Relaxed structures: TiTa5Pt2

In TiTa5Pt2, every Ti atom was replaced by V or Zr. Each began in the structure of TiTa5Pt2, and the atoms and the lattice relaxed within its symmetry.

TiTa5Pt2 (P-4m2), relaxed in SG4 (VASP):
{"group": "P-4m2", "cell": {"a": 5.131, "c": 5.076}, "sites": [["Pt", "2g", 0, 0.5, 0.2433], ["Ta", "1d", 0, 0, 0.5], ["Ta", "4k", 0.2501, 0.5, 0.7488], ["Ti", "1a", 0, 0, 0]]}

TiTa5Pt2 (P-4m2), relaxed in LAK (VASP):
{"group": "P-4m2", "cell": {"a": 5.21, "c": 5.168}, "sites": [["Pt", "2g", 0, 0.5, 0.2436], ["Ta", "1d", 0, 0, 0.5], ["Ta", "4k", 0.2499, 0.5, 0.7493], ["Ti", "1a", 0, 0, 0]]}

VTa5Pt2 (P-4m2), spin-polarized, relaxed in LAK (VASP):
{"group": "P-4m2", "cell": {"a": 5.19, "c": 5.145}, "sites": [["Pt", "2g", 0, 0.5, 0.2521], ["Ta", "1d", 0, 0, 0.5], ["Ta", "4k", 0.25, 0.5, 0.7548], ["V", "1a", 0, 0, 0]]}

ZrTa5Pt2 (P-4m2), relaxed in PBEsol (our DFT code):
{"group": "P-4m2", "cell": {"a": 5.179, "c": 5.159}, "sites": [["Pt", "2g", 0, 0.5, 0.2447], ["Ta", "1d", 0, 0, 0.5], ["Ta", "4k", 0.251, 0.5, 0.7439], ["Zr", "1a", 0, 0, 0]]}

ZrTa5Pt2 (P-4m2), relaxed in SG4 (VASP):
{"group": "P-4m2", "cell": {"a": 5.182, "c": 5.162}, "sites": [["Pt", "2g", 0, 0.5, 0.2452], ["Ta", "1d", 0, 0, 0.5], ["Ta", "4k", 0.2509, 0.5, 0.7444], ["Zr", "1a", 0, 0, 0]]}

ZrTa5Pt2 (P-4m2), relaxed in LAK (VASP):
{"group": "P-4m2", "cell": {"a": 5.268, "c": 5.254}, "sites": [["Pt", "2g", 0, 0.5, 0.2456], ["Ta", "1d", 0, 0, 0.5], ["Ta", "4k", 0.2507, 0.5, 0.7447], ["Zr", "1a", 0, 0, 0]]}

ZrTa5Pt2 (P-4m2), held on the lattice of TiTa5Pt2, relaxed in r2SCAN (our DFT code):
{"group": "P-4m2", "cell": {"a": 5.154, "c": 5.108}, "sites": [["Pt", "2g", 0, 0.5, 0.244], ["Ta", "1d", 0, 0, 0.5], ["Ta", "4k", 0.2511, 0.5, 0.744], ["Zr", "1a", 0, 0, 0]]}

ZrTa5Pt2 (P-4m2), held on the lattice of TiTa5Pt2, relaxed in PBEsol (our DFT code):
{"group": "P-4m2", "cell": {"a": 5.127, "c": 5.073}, "sites": [["Pt", "2g", 0, 0.5, 0.2444], ["Ta", "1d", 0, 0, 0.5], ["Ta", "4k", 0.2511, 0.5, 0.7444], ["Zr", "1a", 0, 0, 0]]}

ZrTa5Pt2 (P-4m2), held on the lattice of TiTa5Pt2, relaxed in LAK (VASP):
{"group": "P-4m2", "cell": {"a": 5.21, "c": 5.168}, "sites": [["Pt", "2g", 0, 0.5, 0.2447], ["Ta", "1d", 0, 0, 0.5], ["Ta", "4k", 0.2508, 0.5, 0.7445], ["Zr", "1a", 0, 0, 0]]}
